ScFeO3 (R3m)

ScFeO3 was derived from BiFeO3 (R3m) by replacing Bi by Sc.

Structure relaxed by PBEsol in the program VASP. Relaxed separately: the machine-learned potential MACE-MPA-0.

Computing times, on virtual CPUs of a shared server
Method | k-points | One run
PBEsol (VASP) | 10×10×10 | 2.8 min on 1 CPU
revTPSS (VASP) | 10×10×10 | 5.2 min on 2 CPUs
MACE-MPA-0 | n/a | under 1 s on 1 CPU
One run is the wall time to compute the 5-atom cell from scratch, at fixed geometry with those k-points, plus any analysis of its bands, orbitals and charges, which differs between methods.

A machine-learned potential finds that this structure, once disturbed, distorts and gains at least 370 meV per atom. The density of states is a broadened average over interpolated bands, and can be 20% or more from the value at the Fermi level itself. PBEsol often misses the gap of magnetic compounds like this one. Bulk ScFeO3 was computed with parallel spins. At its relaxed geometry under PBEsol, the lower of two antiparallel starts ends about 120 meV per magnetic atom higher, and no other order was tried.

The crystal is trigonal (R3m). Its primitive cell in JSON:
{"lattice_angstrom": [[2.5871, 1.4936, 2.3], [-2.5871, 1.4936, 2.3], [0.0, -2.9873, 2.3]], "species": ["O", "O", "O", "Fe", "Sc"], "fractional": [[0.9128, 0.9128, 0.4283], [0.9128, 0.4283, 0.9128], [0.4283, 0.9128, 0.9128], [0.9338, 0.9338, 0.9338], [0.5394, 0.5394, 0.5394]]}

At 0 K, MACE-MPA-0 finds it unstable against strain.

Formation energy (eV/atom): PBEsol gives −2.104
Spin moment per atom (μB): PBEsol gives 0.50
Volume per atom (Å³): PBEsol gives 10.66, MACE-MPA-0 gives 12.88
Density of states at E_F (states/eV per atom): PBEsol gives 0.53

It has no band gap in PBEsol, and the states at the Fermi level are mainly Fe d.